ZrSi5C5Sn (P3)

This crystal was modelled from GeSi5C5Sn (P3; itself made from SiC by substitution) by replacing Ge by Zr.

Structure relaxed by PBE in the program VASP. Relaxed separately: the machine-learned potential PET-OMat-S.

Computing times, on virtual CPUs of a shared server
Method | k-points | One run
PBE (VASP) | 6×6×6 | 3 min on 1 CPU
PET-OMat-S | n/a | under 1 s on 1 CPU
One run is the wall time to compute the 12-atom cell from scratch, at fixed geometry with those k-points, plus any analysis of its bands, orbitals and charges, which differs between methods.

An atom moved by 1.0 Å as the cell relaxed, so its bonds may not be those that it was built with. The density of states is a broadened average over interpolated bands, and can be 20% or more from the value at the Fermi level itself. The formation energy's elemental references include diamond-cubic C.

data_ZrSi5C5Sn
_symmetry_space_group_name_H-M 'P3'
_symmetry_Int_Tables_number 143
_cell_length_a 5.825
_cell_length_b 5.825
_cell_length_c 5.217
_cell_angle_alpha 90
_cell_angle_beta 90
_cell_angle_gamma 120
loop_
_atom_site_label
_atom_site_fract_x
_atom_site_fract_y
_atom_site_fract_z
C1 0.2952 0.3216 0.0917
C2 0 0 0.5941
C3 0.6667 0.3333 0.5401
Si1 0.3251 0.2844 0.4611
Si2 0 0 0.9635
Si3 0.3333 0.6667 0.2615
Zr1 0.3333 0.6667 0.7691
Sn1 0.6667 0.3333 0.9629

Property | PBE | PET-OMat-S
Formation energy (eV/atom) | 0.294 | 0.309
Volume per atom (Å³) | 12.78 | 12.67
Bulk modulus (GPa) | n/a | 156
Density of states within 0.4 eV of E_F (states/eV per atom) | 0.24 | n/a

It has no band gap in PBE.

At 0 K, PET-OMat-S finds no imaginary vibration in a supercell of 24 atoms. In PBE it is unstable against its elements.